Monoclinic In4SnGe3Bi4 from first principles

In4SnGe3Bi4 was modelled from InSnBi (I4mm) by replacing 75% of the Sn by Ge in an ordered pattern.

How was it computed?
The DFT code relaxed the cell in PBEsol, with the DFT code's soft PAW datasets, plane waves to 420 eV, Gaussian smearing of 0.1 eV.

Computing times, on virtual CPUs of a shared Intel Xeon server
Method | k-points | One run
PBEsol | 5×5×5 | 2.8 min on 2 CPUs
One run is the wall time to compute the 12-atom cell from scratch, at fixed geometry with those k-points, plus any analysis of its bands, orbitals and charges, which differs between methods.

A machine-learned potential finds that this structure, once disturbed, distorts and gains at least 17 meV per atom. The density of states is a broadened average over interpolated bands, and can be 20% or more from the value at the Fermi level itself. The k-mesh alone changes the proportions of a cell here by 1.1%, so axial ratios and single lattice constants are uncertain by about that much.

Where are the atoms?
The crystal is monoclinic (Cm). Its primitive cell in fractional coordinates:
a, b, c = 6.7, 7.036, 7.036 Å; α, β, γ = 89.97°, 74.91°, 105.09°
In 0.9993 0.0098 0.9902
In 0.9799 0.0165 0.5171
In 0.9799 0.4829 0.9835
In 0.973 0.4755 0.5245
Ge 0.6628 0.148 0.852
Ge 0.6728 0.1603 0.3084
Ge 0.6728 0.6916 0.8397
Sn 0.7131 0.6817 0.3183
Bi 0.349 0.8365 0.1635
Bi 0.3646 0.8435 0.6558
Bi 0.3646 0.3442 0.1565
Bi 0.3954 0.3412 0.6588

What does the calculation predict?
Property | PBEsol
Formation energy (eV/atom) | 0.122
Volume per atom (Å³) | 25.70
Density of states within 0.4 eV of E_F (states/eV per atom) | 0.52

It has no band gap in PBEsol. The hybrid HSE06 in a DFT program has no result, as its relaxation didn't settle in 14 steps. The machine-learned potential PET-MAD-S 1.6 has no result, as it relaxes the crystal to another structure.

What is known of its stability?
At 0 K, PBEsol finds a vibration that is very soft or unstable. In PBEsol it is unstable against its elements.